Hexagonal Nb12AlSi5C6 from first principles

Nb12AlSi5C6 was modelled from Nb2AlC (P63/mmc) by replacing 83.3% of the Al by Si in an ordered pattern.

VASP relaxed the cell in r2SCAN, with PBE PAW potentials (C, Al, Si, Nb_sv), a 520 eV cutoff, Gaussian smearing of 0.1 eV. A copy was also relaxed with PBEsol (GPAW), the machine-learned potential MACE-MPA-0 and MS0 (VASP).

Computing times, on virtual CPUs of a shared Intel Xeon server
Method | k-points | One run
r2SCAN (VASP) | 6×6×2 | not given
PBEsol (GPAW) | 6×6×2 | 3.5 min on 8 CPUs
r2SCAN+rVV10 (VASP) | 6×6×2 | not given
MS0 (VASP) | 6×6×2 | not given
MACE-MPA-0 | n/a | 1.1 s on 1 CPU
One run is the wall time to compute the 24-atom cell from scratch, at fixed geometry with those k-points, plus any analysis of its bands, orbitals and charges, which differs between methods.

The formation energy's elemental references include diamond-cubic C. MS0 is the first meta-GGA “made simple”. The density of states is a broadened average over interpolated bands, and can be 20% or more from the value at the Fermi level itself. A review of the runs doubts the density of states, as the average over energy may be far from the value at the Fermi level itself, and can even change the other way.

Hexagonal, P-62m (No. 189), with a = 5.545 Å, c = 12.616 Å
C 6i (0, 0.6677, 0.2533)
Si 2c (1/3, 2/3, 0), 3g (0, 0.3327, 1/2)
Al 1a (0, 0, 0)
Nb 4h (1/3, 2/3, 0.3501), 2e (0, 0, 0.3479), 6i (0, 0.3401, 0.1587)

Formation energy (eV/atom): r2SCAN gives −0.631, PBEsol gives −0.647, MACE-MPA-0 gives −0.574, MS0 gives −0.484
Volume per atom (Å³): r2SCAN gives 13.99, PBEsol gives 13.70, MACE-MPA-0 gives 14.08, MS0 gives 13.90
Bulk modulus (GPa): MACE-MPA-0 gives 177
Density of states within 0.4 eV of E_F (states/eV per atom): r2SCAN gives 0.36, PBEsol gives 0.40, MS0 gives 0.37

It has no band gap in r2SCAN, and the states at the Fermi level are mainly Nb d.

At 0 K, MACE-MPA-0 finds no imaginary vibration at the zone centre. Its r2SCAN energy of mixing from Nb2AlC and Nb2SiC in the P63/mmc structure is +10 meV/atom.